AlV3O6 (Pm)

AlV3O6 was built from Al2O3 (R3m) by replacing 75% of the Al by Ga in an ordered pattern, then replacing Ga by V.

Method
Structure relaxed by PBEsol in the program VASP. Relaxed separately: the machine-learned potential SevenNet-l3i5.

Computing times, on virtual CPUs of a shared server
Method | k-points | One run
PBEsol (VASP) | 10×6×5 | 4 min on 8 CPUs
SevenNet-l3i5 | n/a | 2 s on 1 CPU
One run is the wall time to compute the 10-atom cell from scratch, at fixed geometry with those k-points, plus any analysis of its bands, orbitals and charges, which differs between methods.

The density of states is a broadened average over interpolated bands, and can be 20% or more from the value at the Fermi level itself. PBEsol often misses the gap of magnetic compounds like this one. Bulk AlV3O6 was computed with parallel spins. At its relaxed geometry under PBEsol, one antiparallel start ends about 50 meV per magnetic atom higher, and no other order was tried.

Structure
The crystal is monoclinic (Pm). Its primitive cell in fractional coordinates:
a, b, c = 3.077, 5.494, 6.163 Å; α, β, γ = 72.51°, 90°, 90°
O 0.5 0.4739 0.0961
O 0 0.9817 0.0681
O 0 0.4395 0.7419
O 0.5 0.9007 0.7422
O 0.5 0.7073 0.4192
O 0 0.1716 0.4235
V 0.5 0.2996 0.5881
V 0.5 0.8076 0.0804
V 0 0.3067 0.0799
Al 0 0.8055 0.5786

Properties
Formation energy (eV/atom): PBEsol gives −2.415
Spin moment per atom (μB): PBEsol gives 0.46
Volume per atom (Å³): PBEsol gives 9.94, SevenNet-l3i5 gives 10.89
Bulk modulus (GPa): SevenNet-l3i5 gives 160
Density of states at E_F (states/eV per atom): PBEsol gives 0.52

It has no band gap in PBEsol, and the states at the Fermi level are mainly V d.

Stability
At 0 K, SevenNet-l3i5 finds no imaginary vibration in a supercell of 20 atoms.